Relaxed structures: HfZr5N6

In HfZr5N6, every Hf atom was replaced by Si, Ti or Nb. Each began in the structure of HfZr5N6, and the atoms and the lattice relaxed within its symmetry.

HfZr5N6 (C2/m), relaxed in LDA (SIESTA):
{"group": "C2/m", "cell": {"a": 13.945, "b": 3.199, "c": 6.392, "beta": 103.25}, "sites": [["Hf", "2a", 0, 0, 0], ["N", "4i", 0.0002, 0.5, 0.757], ["N", "4i", 0.1638, 0, 0.082], ["N", "4i", 0.1664, 0, 0.5832], ["Zr", "2c", 0, 0, 0.5], ["Zr", "4i", 0.1672, 0.5, 0.3345], ["Zr", "4i", 0.1675, 0.5, 0.833]]}

SiZr5N6 (C2/m), unstable to distortion according to a learned potential, relaxed in LDA (SIESTA):
{"group": "C2/m", "cell": {"a": 13.814, "b": 3.106, "c": 6.387, "beta": 103.76}, "sites": [["N", "4i", 0.0016, 0.5, 0.7825], ["N", "4i", 0.141, 0, 0.0714], ["N", "4i", 0.1629, 0, 0.5803], ["Si", "2a", 0, 0, 0], ["Zr", "2c", 0, 0, 0.5], ["Zr", "4i", 0.168, 0.5, 0.8361], ["Zr", "4i", 0.1691, 0.5, 0.3338]]}

TiZr5N6 (C2/m), relaxed in LDA (SIESTA):
{"group": "C2/m", "cell": {"a": 13.827, "b": 3.175, "c": 6.333, "beta": 103.25}, "sites": [["N", "4i", 0.0004, 0.5, 0.7613], ["N", "4i", 0.1629, 0, 0.0816], ["N", "4i", 0.1674, 0, 0.5837], ["Ti", "2a", 0, 0, 0], ["Zr", "2c", 0, 0, 0.5], ["Zr", "4i", 0.1642, 0.5, 0.3295], ["Zr", "4i", 0.1645, 0.5, 0.8349]]}

NbZr5N6 (C2/m), relaxed in LDA (SIESTA):
{"group": "C2/m", "cell": {"a": 13.879, "b": 3.184, "c": 6.378, "beta": 103.28}, "sites": [["N", "4i", 0.0005, 0.5, 0.7518], ["N", "4i", 0.1666, 0, 0.0834], ["N", "4i", 0.1674, 0, 0.5835], ["Nb", "2a", 0, 0, 0], ["Zr", "2c", 0, 0, 0.5], ["Zr", "4i", 0.1645, 0.5, 0.3299], ["Zr", "4i", 0.1649, 0.5, 0.8347]]}
